Relaxed structures: Y8ZnTe4Se3

One point defect at a time was put into Y8ZnTe4Se3: Te-on-Y antisite (next to 3 Se and 3 Te); Te interstitial. The perfect cell has 32 atoms. Its lattice was held, and the atoms relaxed.

Y8ZnTe4Se3 (R-3m), relaxed in r2SCAN:
{"group": "R-3m", "cell": {"a": 8.407, "c": 21.109}, "sites": [["Se", "9e", 0, 0.5, 0], ["Te", "3b", 0, 0, 0.5], ["Te", "9d", 0, 0.5, 0.5], ["Y", "6c", 0, 0, 0.2598], ["Y", "18h", 0.0119, 0.506, 0.7399], ["Zn", "3a", 0, 0, 0]]}

Y8ZnTe4Se3 (R-3m), relaxed in PBEsol:
{"group": "R-3m", "cell": {"a": 8.278, "c": 20.811}, "sites": [["Se", "9e", 0, 0.5, 0], ["Te", "3b", 0, 0, 0.5], ["Te", "9d", 0, 0.5, 0.5], ["Y", "6c", 0, 0, 0.2603], ["Y", "18h", 0.006, 0.503, 0.7409], ["Zn", "3a", 0, 0, 0]]}

A neutral Te-on-Y antisite (next to 3 Se and 3 Te) in Y8ZnTe4Se3 (R-3m), 32-atom cell, relaxed in r2SCAN:
{"group": "R3m", "cell": {"a": 8.407, "c": 42.218}, "sites": [["Se", "9b", 0.0048, 0.5024, 0.999], ["Se", "9b", 0.0697, 0.5349, 0.5057], ["Te", "3a", 0, 0, 0.1484], ["Te", "3a", 0, 0, 0.2497], ["Te", "3a", 0, 0, 0.749], ["Te", "9b", 0.0304, 0.5152, 0.2496], ["Te", "9b", 0.168, 0.336, 0.0807], ["Y", "3a", 0, 0, 0.3691], ["Y", "3a", 0, 0, 0.632], ["Y", "3a", 0, 0, 0.885], ["Y", "9b", 0.01, 0.505, 0.1277], ["Y", "9b", 0.0162, 0.5081, 0.6281], ["Y", "9b", 0.0196, 0.5098, 0.8632], ["Y", "9b", 0.1709, 0.3419, 0.703], ["Zn", "3a", 0, 0, 0.4975], ["Zn", "3a", 0, 0, 0.9986]]}

A neutral Te-on-Y antisite (next to 3 Se and 3 Te) in Y8ZnTe4Se3 (R-3m), 32-atom cell, relaxed in PBEsol:
{"group": "R3m", "cell": {"a": 8.278, "c": 41.621}, "sites": [["Se", "9b", 0.0067, 0.5033, 0.999], ["Se", "9b", 0.07, 0.535, 0.5053], ["Te", "3a", 0, 0, 0.1479], ["Te", "3a", 0, 0, 0.2492], ["Te", "3a", 0, 0, 0.749], ["Te", "9b", 0.0022, 0.5011, 0.7478], ["Te", "9b", 0.0343, 0.5171, 0.2493], ["Y", "3a", 0, 0, 0.3694], ["Y", "3a", 0, 0, 0.6328], ["Y", "3a", 0, 0, 0.8858], ["Y", "9b", 0.0065, 0.5032, 0.1272], ["Y", "9b", 0.0109, 0.5054, 0.6275], ["Y", "9b", 0.0201, 0.5101, 0.8638], ["Y", "9b", 0.1684, 0.3368, 0.7032], ["Zn", "3a", 0, 0, 0.4979], ["Zn", "3a", 0, 0, 0.9984]]}

A neutral Te interstitial in Y8ZnTe4Se3 (R-3m), 32-atom cell, relaxed in r2SCAN:
{"group": "R3m", "cell": {"a": 8.407, "c": 42.218}, "sites": [["Se", "9b", 0.1672, 0.3345, 0.8368], ["Se", "9b", 0.1674, 0.3347, 0.334], ["Te", "3a", 0, 0, 0.2555], ["Te", "3a", 0, 0, 0.5035], ["Te", "3a", 0, 0, 0.7482], ["Te", "9b", 0.0026, 0.5013, 0.2512], ["Te", "9b", 0.0131, 0.5065, 0.7519], ["Y", "3a", 0, 0, 0.1344], ["Y", "3a", 0, 0, 0.3681], ["Y", "3a", 0, 0, 0.6319], ["Y", "3a", 0, 0, 0.8718], ["Y", "9b", 0.016, 0.508, 0.6323], ["Y", "9b", 0.0199, 0.5099, 0.8738], ["Y", "9b", 0.1716, 0.3432, 0.7034], ["Y", "9b", 0.1838, 0.3676, 0.4658], ["Zn", "3a", 0, 0, 0.0019], ["Zn", "3a", 0, 0, 0.4373]]}

A neutral Te interstitial in Y8ZnTe4Se3 (R-3m), 32-atom cell, relaxed in PBEsol:
{"group": "R3m", "cell": {"a": 8.278, "c": 41.621}, "sites": [["Se", "9b", 0, 0.5, 0.0005], ["Se", "9b", 0.0004, 0.5002, 0.5036], ["Te", "3a", 0, 0, 0.2556], ["Te", "3a", 0, 0, 0.5031], ["Te", "3a", 0, 0, 0.748], ["Te", "9b", 0.0041, 0.502, 0.2514], ["Te", "9b", 0.0155, 0.5078, 0.7517], ["Y", "3a", 0, 0, 0.1347], ["Y", "3a", 0, 0, 0.3685], ["Y", "3a", 0, 0, 0.6322], ["Y", "3a", 0, 0, 0.8727], ["Y", "9b", 0.0128, 0.5064, 0.6318], ["Y", "9b", 0.02, 0.51, 0.8739], ["Y", "9b", 0.1691, 0.3381, 0.7035], ["Y", "9b", 0.1844, 0.3688, 0.4654], ["Zn", "3a", 0, 0, 0.0021], ["Zn", "3a", 0, 0, 0.4375]]}
